Relaxed structures: ErAuSn

Films of ErAuSn with (10-10) faces were cut to different thicknesses. Each has the bulk's composition, and bare surfaces. The in-plane lattice was held at the bulk's, and all atoms relaxed.

ErAuSn (P63mc), spin-polarized, relaxed in PBEsol:
{"group": "P6_3mc", "cell": {"a": 4.637, "c": 7.369}, "sites": [["Au", "2b", "1/3", "2/3", 0.1768], ["Er", "2a", 0, 0, 0.4909], ["Sn", "2b", "1/3", "2/3", 0.7698]]}

ErAuSn (P63mc), spin-polarized, relaxed in r2SCAN:
{"group": "P6_3mc", "cell": {"a": 4.646, "c": 7.485}, "sites": [["Au", "2b", "1/3", "2/3", 0.1697], ["Er", "2a", 0, 0, 0.4951], ["Sn", "2b", "1/3", "2/3", 0.7729]]}

The (10-10) surface of ErAuSn (P63mc), 4.0 Å film, spin-polarized, relaxed in PBEsol:
6
Lattice="4.6369 0 0 0 7.3684 0 0 0 15.6771" pbc="T T F"
Sn 0 5.054 6.155
Au 0 2.52 7.09
Er 2.318 0.254 7.257
Er 2.318 3.938 8.42
Au 0 6.204 8.587
Sn 0 1.37 9.522

The (10-10) surface of ErAuSn (P63mc), 4.0 Å film, spin-polarized, relaxed in r2SCAN:
6
Lattice="4.6459 0 0 0 7.4848 0 0 0 15.6771" pbc="T T F"
Sn 0 5.201 6.229
Au 0 2.57 6.987
Er 2.323 0.181 7.34
Er 2.323 3.923 8.337
Au 0 6.313 8.69
Sn 0 1.459 9.448
